Tetragonal ZrHfRu from first principles

ZrHfRu was derived from ZrTaRu (I4mm) by replacing Ta by Hf.

The DFT code relaxed the cell in r2SCAN, with the DFT code's soft PAW datasets, plane waves to 500 eV, Gaussian smearing of 0.1 eV. A copy was also relaxed with PBEsol.

Computing times, on virtual CPUs of a shared AMD EPYC server
Method | k-points | One run
r2SCAN | 12×12×12 | 62 s on 1 CPU
PBEsol | 12×12×12 | 32 s on 1 CPU
r2SCAN+SOC | 12×12×12 | 1.8 min on 1 CPU
HSE06 | 10×10×10 | 60 s on 6 CPUs
HSE12s | 10×10×10 | 55 s on 6 CPUs
PBEsol+DMFT (w2dynamics) | 16×16×16 | not given
One run is the wall time to compute the 3-atom cell from scratch, at fixed geometry with those k-points, plus any analysis of its bands, orbitals and charges, which differs between methods. DMFT's k-points and times are for primitive cells, which can have fewer atoms, and one run covers its bands and all the iterations of its loop.

The plasma energy is the unscreened one, from the bands' slopes on the Fermi surface, which was sampled on a fine grid of its own, and not on the k-mesh. It is not the plasmon's energy, which is shifted by transitions between bands. Among metals that have been measured, Drude fits to optical data mostly come within 10% of such values for simple and noble metals. They are up to about 40% lower for transition metals and their compounds, and lower still for strongly correlated ones. The mean over directions is a root mean square, and can be far from the value in any one direction: here the values in the basal plane and along c differ by a factor of up to 1.6. Spin-orbit coupling can matter with Hf: in tests on metals with 5d elements, it lowered the plasma energy by 5% typically and 17% at most. The resistivity is only the part that phonons cause in a perfect, ordered crystal, by the Boltzmann equation with harmonic phonons and no thermal expansion. In tests, half of 74 compounds measured 1.1 to 2 times r2SCAN's value, or 1.2 to 2.1 times PBEsol's, in part from their defects. A quarter measured more, carbides often several times as much, and a few about a third less than was computed. Spin-orbit coupling is left out, and can matter with Hf: in tests with Ta, W, Re, Ir and Pt, leaving it out put the resistivity 4 to 36% low. The mean over directions is the inverse of the mean conductivity, and is near a polycrystal's value.

Property | Method and value
Formation energy (eV/atom) | r2SCAN gives −0.478, PBEsol gives −0.432
Volume per atom (Å³) | r2SCAN gives 18.75, PBEsol gives 18.22
Resistivity from phonons at 300 K (mean over directions), in μΩ cm | r2SCAN gives 27.4, PBEsol gives 24.3
Drude plasma energy (mean over directions), in eV | r2SCAN gives 4.47, PBEsol gives 4.56

It has no band gap in r2SCAN, and the states at the Fermi level are mainly Zr d, Hf d and Ru d. It has none in HSE06 or HSE12s either. Dynamical mean-field theory (PBEsol+DMFT in w2dynamics; U = 4.7 eV and J = 0.62 eV on Ru d) describes the paramagnet at 600 K. Such results depend on U and J. The paramagnet is a Fermi liquid. It has a mass enhancement of 1.0 and no large unscreened d moment.

At 0 K, r2SCAN finds no imaginary vibration in a supercell of 192 atoms.

data_ZrHfRu
_symmetry_space_group_name_H-M 'I4mm'
_symmetry_Int_Tables_number 107
_cell_length_a 3.265
_cell_length_b 3.265
_cell_length_c 10.554
_cell_angle_alpha 90
_cell_angle_beta 90
_cell_angle_gamma 90
loop_
_atom_site_label
_atom_site_fract_x
_atom_site_fract_y
_atom_site_fract_z
Zr1 0 0 0.9926
Ru1 0 0 0.337
Hf1 0 0 0.6883